Crystal record: RbNiBiF6 (Imma)

The starting structure is that of CsMgInF6 (Imma), with Mg replaced by Ni, Cs replaced by Rb, and In replaced by Bi.

Method
VASP relaxed the atoms and the lattice in PBE+U, with PBE PAW potentials (F, Ni_pv, Rb_sv, Bi), a 520 eV cutoff, Gaussian smearing of 0.05 eV, U = 6.2 eV on Ni d and 4×4×4 k-points along the computed cell's own vectors. r2SCAN was run once at that geometry, with no U, from the same starting spins. The spins are collinear and spin–orbit coupling is left out, so no moment has an orbital part. An atom's moment is the part within a sphere round it, so the atoms' moments needn't add up to the cell's. In a test, such moments on V to Ni lay typically 0.2 to 0.4 μB from measured ordered moments. In a test, a search of spin orders like the one below ended with antiparallel spins for three in four known antiferromagnets, and with parallel ones for seven in eight ferromagnets.

Computing times, on virtual CPUs of a shared Intel Xeon server
Method | k-points | Work | Runs | Total CPU time
PBE+U (VASP) | 4×4×4 | 1 cell of 18 atoms, relaxed | 5 | 3.8 h
r2SCAN (VASP) | 4×4×4 | 1 cell of 18 atoms, fixed geometry | 1 | 2.3 h
A total includes any relaxation, mostly from another method's geometry, and further runs for band edges, spin states, other properties or references, whose cells and meshes can differ.

A machine-learned potential finds that the relaxed structure, once disturbed, distorts and gains about 42 meV per atom or more. The PBE+U formation energy is against the pure elements, each relaxed by the same method but with no U on Ni. It includes the fitted corrections of Wang et al. (2021) that the Materials Project uses: −0.462 eV for each F and −2.541 eV for each Ni. In a test on known compounds, such values lay typically 0.05 eV per atom from measured enthalpies, and over 0.18 in one case of ten. It doesn't show whether the crystal is stable against other compounds.

Structure
The crystal is orthorhombic (Imma). Its 18-atom cell in JSON:
{"lattice_angstrom": [[-3.8825, 4.1512, 5.3973], [3.8825, -4.1512, 5.3973], [3.8825, 4.1512, -5.3973]], "species": ["F", "F", "F", "F", "F", "F", "F", "F", "F", "F", "F", "F", "Ni", "Ni", "Rb", "Rb", "Bi", "Bi"], "fractional": [[0.5383, 0.3467, 0.6544], [0.8077, 0.6533, 0.6916], [0.4617, 0.1161, 0.8084], [0.1923, 0.8839, 0.8456], [0.4617, 0.6533, 0.3456], [0.1923, 0.3467, 0.3084], [0.5383, 0.8839, 0.1916], [0.8077, 0.1161, 0.1544], [0.8458, 0.0958, 0.75], [0.1542, 0.9042, 0.25], [0.5253, 0.2753, 0.25], [0.4747, 0.7247, 0.75], [0.5, 0.0, 0.0], [0.5, 0.5, 0.5], [0.7931, 0.5431, 0.25], [0.2069, 0.4569, 0.75], [0.5, 0.0, 0.5], [0.0, 0.0, 0.0]]}

Spin moments in μB, in the same order of atoms:
PBE+U: −0.02 −0.02 0.02 0.02 −0.02 −0.02 0.02 0.02 0.00 0.00 0.00 0.00 1.84 −1.84 0.00 0.00 0.00 0.00
r2SCAN: −0.03 −0.03 0.03 0.03 −0.03 −0.03 0.03 0.03 0.00 0.00 0.00 0.00 1.75 −1.75 0.00 0.00 0.00 0.00

Results
Property | Method and value
Net spin moment of the 18-atom cell | PBE+U gives 0.00 μB, r2SCAN gives 0.00 μB
Formation energy | PBE+U gives −2.686 eV/atom
Volume | PBE+U gives 19.33 Å³ per atom

In PBE+U the state given has antiparallel spins that cancel, and a gap at the computed k-points. Its spins started with sizes of 3 μB on Ni. The crystal was first relaxed from a start with parallel spins, and one other pattern of signs was then tried at that geometry. That lay 14 meV per atom of Ni below the first state, so it was relaxed in its turn and is the one given. The first had parallel spins, with a net moment of 4.00 μB for this cell. An order that wasn't tried may lie lower. The relaxation kept the symmetry of the atoms and their starting spins. Any distortions of under 0.02 Å were then averaged out.